Relaxed structures: Ba3Sc2TaO9

One point defect at a time was put into Ba3Sc2TaO9: Sc vacancy; Ba vacancy (site 2 of 2); Ta interstitial. The perfect cell has 30 atoms. Its lattice was held, and the atoms relaxed.

Ba3Sc2TaO9 (P-3m1), relaxed in r2SCAN:
{"group": "P-3m1", "cell": {"a": 5.85, "c": 7.191}, "sites": [["Ba", "1a", 0, 0, 0], ["Ba", "2d", "1/3", "2/3", 0.3275], ["O", "3e", 0, 0.5, 0], ["O", "6i", 0.1611, 0.3222, 0.6592], ["Sc", "2d", "1/3", "2/3", 0.8342], ["Ta", "1b", 0, 0, 0.5]]}

Ba3Sc2TaO9 (P-3m1), relaxed in PBEsol:
{"group": "P-3m1", "cell": {"a": 5.813, "c": 7.147}, "sites": [["Ba", "1a", 0, 0, 0], ["Ba", "2d", "1/3", "2/3", 0.673], ["O", "3e", 0, 0.5, 0], ["O", "6i", 0.1617, 0.3234, 0.3402], ["Sc", "2d", "1/3", "2/3", 0.1659], ["Ta", "1b", 0, 0, 0.5]]}

Ba3Sc2TaO9 (P-3m1), relaxed in r2SCAN+SOC:
{"group": "P-3m1", "cell": {"a": 5.85, "c": 7.189}, "sites": [["Ba", "1a", 0, 0, 0], ["Ba", "2d", "1/3", "2/3", 0.3275], ["O", "3e", 0, 0.5, 0], ["O", "6i", 0.161, 0.3221, 0.6592], ["Sc", "2d", "1/3", "2/3", 0.8341], ["Ta", "1b", 0, 0, 0.5]]}

A neutral Sc vacancy in Ba3Sc2TaO9 (P-3m1), 30-atom cell, relaxed in r2SCAN:
29
Lattice="5.8504 0 0 -2.9252 5.0666 0 0 0 14.3812" pbc="T T T"
Ba 0 0 -0.001
Sc 2.925 1.689 1.186
O 1.42 0.82 2.346
O 4.43 0.82 2.346
O 2.925 3.426 2.346
Ba 0 3.378 2.521
Ta 0 0 3.528
O 0 1.575 4.634
O -1.561 4.279 4.634
O 1.561 4.279 4.634
Ba 2.925 1.689 4.976
Ba 0 0 7.019
O 2.925 0.132 7.252
O 1.577 2.467 7.252
O 4.274 2.467 7.252
Sc 2.925 1.689 8.594
Ba 0 3.378 9.414
O 1.412 0.815 9.708
O 4.438 0.815 9.708
O 2.925 3.436 9.708
Ta 0 0 10.83
O 0 1.63 11.963
O -1.513 4.251 11.963
O 1.513 4.251 11.963
Ba 2.925 1.689 12.07
Sc 0 3.378 13.188
O 2.925 0.005 14.356
O 1.467 2.531 14.356
O 4.384 2.531 14.356

A neutral Sc vacancy in Ba3Sc2TaO9 (P-3m1), 30-atom cell, relaxed in PBEsol:
29
Lattice="5.8131 0 0 -2.9066 5.0343 0 0 0 14.2943" pbc="T T T"
Ba 0 0 0.008
Sc 2.907 1.678 1.181
O 1.412 0.815 2.336
O 4.402 0.815 2.336
O 2.907 3.404 2.336
Ba 0 3.356 2.528
Ta 0 0 3.525
O 0 1.581 4.627
O -1.538 4.244 4.627
O 1.538 4.244 4.627
Ba 2.907 1.678 4.968
Ba 0 0 6.975
O 2.907 0.106 7.202
O 1.545 2.464 7.202
O 4.268 2.464 7.202
Sc 2.907 1.678 8.507
Ba 0 3.356 9.317
O 1.409 0.813 9.635
O 4.404 0.813 9.635
O 2.907 3.408 9.635
Ta 0 0 10.759
O 0 1.624 11.892
O -1.5 4.222 11.892
O 1.5 4.222 11.892
Ba 2.907 1.678 11.99
Sc 0 3.356 13.109
O 2.907 0.008 14.268
O 1.46 2.513 14.268
O 4.353 2.513 14.268

A neutral Sc vacancy in Ba3Sc2TaO9 (P-3m1), 30-atom cell, relaxed in r2SCAN+SOC:
29
Lattice="5.8497 0 0 -2.9248 5.066 0 0 0 14.3781" pbc="T T T"
Ba 0 0 0
Sc 2.925 1.689 1.185
O 1.419 0.819 2.346
O 4.431 0.819 2.346
O 2.925 3.427 2.346
Ba 0 3.377 2.521
Ta 0 0 3.53
O 0 1.576 4.633
O -1.56 4.278 4.633
O 1.56 4.278 4.633
Ba 2.925 1.689 4.977
Ba 0 0 7.019
O 2.925 0.128 7.253
O 1.573 2.469 7.253
O 4.276 2.469 7.253
Sc 2.925 1.689 8.588
Ba 0 3.377 9.405
O 1.411 0.815 9.705
O 4.438 0.815 9.705
O 2.925 3.436 9.705
Ta 0 0 10.827
O 0 1.63 11.959
O -1.513 4.251 11.959
O 1.513 4.251 11.959
Ba 2.925 1.689 12.066
Sc 0 3.377 13.185
O 2.925 0.005 14.353
O 1.467 2.53 14.353
O 4.383 2.53 14.353

A neutral Ba vacancy (site 2 of 2) in Ba3Sc2TaO9 (P-3m1), 30-atom cell, relaxed in r2SCAN:
29
Lattice="5.8504 0 0 -2.9252 5.0666 0 0 0 14.3812" pbc="T T T"
Ba 0 0 0.091
Sc 2.925 1.689 1.249
O 1.412 0.815 2.472
O 4.438 0.815 2.472
O 2.925 3.436 2.472
Ta 0 0 3.554
Ba 2.925 1.689 4.74
O 0 1.585 4.807
O -1.553 4.274 4.807
O 1.553 4.274 4.807
Sc 0 3.378 5.911
Ba 0 0 7.185
O -1.456 2.537 7.186
O 1.456 2.537 7.186
O 0 5.059 7.186
Sc 2.925 1.689 8.37
Ba 0 3.378 9.543
O 1.413 0.816 9.637
O 4.437 0.816 9.637
O 2.925 3.435 9.637
Ta 0 0 10.806
O 0 1.638 11.925
O -1.507 4.248 11.925
O 1.507 4.248 11.925
Ba 2.925 1.689 12.006
Sc 0 3.378 13.248
O 2.925 0.058 14.321
O 1.513 2.504 14.321
O 4.337 2.504 14.321

A neutral Ba vacancy (site 2 of 2) in Ba3Sc2TaO9 (P-3m1), 30-atom cell, relaxed in PBEsol:
29
Lattice="5.8131 0 0 -2.9066 5.0343 0 0 0 14.2943" pbc="T T T"
Ba 0 0 0.091
Sc 2.907 1.678 1.238
O 1.41 0.814 2.453
O 4.403 0.814 2.453
O 2.907 3.407 2.453
Ta 0 0 3.534
Ba 2.907 1.678 4.714
O 0 1.577 4.789
O -1.541 4.246 4.789
O 1.541 4.246 4.789
Sc 0 3.356 5.879
Ba 0 0 7.137
O -1.445 2.522 7.147
O 1.445 2.522 7.147
O 0 5.025 7.147
Sc 2.907 1.678 8.321
Ba 0 3.356 9.482
O 1.409 0.813 9.574
O 4.404 0.813 9.574
O 2.907 3.408 9.574
Ta 0 0 10.74
O 0 1.635 11.855
Ba 2.907 1.678 11.94
O -1.491 4.217 11.855
O 1.491 4.217 11.855
Sc 0 3.356 13.166
O 2.907 0.062 14.226
O 1.507 2.486 14.226
O 4.306 2.486 14.226

A neutral Ba vacancy (site 2 of 2) in Ba3Sc2TaO9 (P-3m1), 30-atom cell, relaxed in r2SCAN+SOC:
29
Lattice="5.8497 0 0 -2.9248 5.066 0 0 0 14.3781" pbc="T T T"
Ba 0 0 0.091
Sc 2.925 1.689 1.249
O 1.412 0.815 2.472
O 4.438 0.815 2.472
O 2.925 3.436 2.472
Ta 0 0 3.552
Ba 2.925 1.689 4.74
O 0 1.584 4.807
O -1.553 4.274 4.807
O 1.553 4.274 4.807
Sc 0 3.377 5.909
Ba 0 0 7.182
O -1.456 2.537 7.185
O 1.456 2.537 7.185
O 0 5.059 7.185
Sc 2.925 1.689 8.369
Ba 0 3.377 9.54
O 1.412 0.815 9.635
O 4.437 0.815 9.635
O 2.925 3.435 9.635
Ta 0 0 10.804
O 0 1.637 11.922
O -1.507 4.247 11.922
O 1.507 4.247 11.922
Ba 2.925 1.689 12.005
Sc 0 3.377 13.245
O 2.925 0.059 14.317
O 1.513 2.504 14.317
O 4.337 2.504 14.317

A neutral Ta interstitial in Ba3Sc2TaO9 (P-3m1), 30-atom cell, relaxed in r2SCAN:
31
Lattice="5.8504 0 0 -2.9252 5.0666 0 0 0 14.3812" pbc="T T T"
O 3.332 0.045 0.044
O 1.751 2.784 0.044
O -1.173 2.648 0.076
Sc 3.225 1.809 1.106
Ta 1.771 4.347 1.305
O 0.657 0.327 2.152
O 3.995 0.652 2.667
O 2.608 3.055 2.667
Ba -0.423 3.081 2.847
Ta 2.722 4.896 3.852
O 1.315 4.084 4.829
O -0.08 1.484 4.859
O -1.634 4.176 4.859
Ba 2.8 1.564 5.052
Sc -0.046 3.299 6.204
O 4.362 2.465 7.243
O 1.458 2.481 7.268
O -0.001 5.009 7.268
Ba 2.922 5.012 7.285
Sc 2.951 1.651 8.377
Ba 0.095 3.38 9.523
O 1.526 0.828 9.645
O 4.537 0.818 9.677
O 3.023 3.441 9.677
Ta 0.133 0.024 10.704
O 0.218 1.771 11.841
O -1.237 4.29 11.841
Ba 3.21 1.8 11.879
O 1.779 4.352 12.019
Sc 0.23 3.457 13.058
Ba 0.776 0.395 13.914

A neutral Ta interstitial in Ba3Sc2TaO9 (P-3m1), 30-atom cell, relaxed in PBEsol:
31
Lattice="5.8131 0 0 -2.9066 5.0343 0 0 0 14.2943" pbc="T T T"
O 3.303 0.046 0.046
O 1.737 2.759 0.046
O -1.161 2.634 0.085
Sc 3.207 1.799 1.111
Ta 1.773 4.327 1.292
O 0.644 0.319 2.099
O 3.956 0.634 2.672
O 2.573 3.03 2.672
Ba -0.415 3.064 2.829
Ta 2.708 4.867 3.822
O -0.058 1.493 4.822
O 1.315 4.063 4.818
O -1.598 4.159 4.822
Ba 2.79 1.558 5.035
Sc -0.045 3.278 6.162
O 4.323 2.443 7.181
O 1.442 2.461 7.229
O -0.009 4.973 7.229
Ba 2.904 4.98 7.238
Sc 2.93 1.639 8.329
Ba 0.09 3.356 9.46
O 1.521 0.826 9.587
O 4.495 0.814 9.613
O 2.998 3.407 9.613
Ta 0.129 0.022 10.641
O 0.213 1.766 11.765
Ba 3.189 1.789 11.799
O -1.225 4.257 11.765
O 1.771 4.326 11.966
Sc 0.226 3.434 12.987
Ba 0.779 0.397 13.817

A neutral Ta interstitial in Ba3Sc2TaO9 (P-3m1), 30-atom cell, relaxed in r2SCAN+SOC:
31
Lattice="5.8497 0 0 -2.9248 5.066 0 0 0 14.3781" pbc="T T T"
O 3.331 0.045 0.043
O 1.75 2.783 0.043
O -1.173 2.647 0.075
Sc 3.226 1.81 1.105
Ta 1.769 4.346 1.304
O 0.66 0.328 2.155
O 3.995 0.652 2.666
O 2.608 3.055 2.666
Ba -0.423 3.08 2.847
Ta 2.723 4.896 3.851
O 1.315 4.084 4.827
O -0.081 1.484 4.858
O -1.634 4.174 4.858
Ba 2.799 1.563 5.05
Sc -0.045 3.298 6.202
O 4.361 2.465 7.242
O 1.458 2.481 7.266
O -0.001 5.009 7.266
Ba 2.921 5.011 7.283
Sc 2.95 1.65 8.375
Ba 0.094 3.379 9.52
O 1.526 0.828 9.643
O 4.536 0.818 9.676
O 3.022 3.44 9.676
Ta 0.133 0.024 10.701
O 0.218 1.771 11.838
O -1.236 4.29 11.838
Ba 3.21 1.801 11.877
O 1.78 4.352 12.017
Sc 0.23 3.457 13.055
Ba 0.775 0.395 13.912
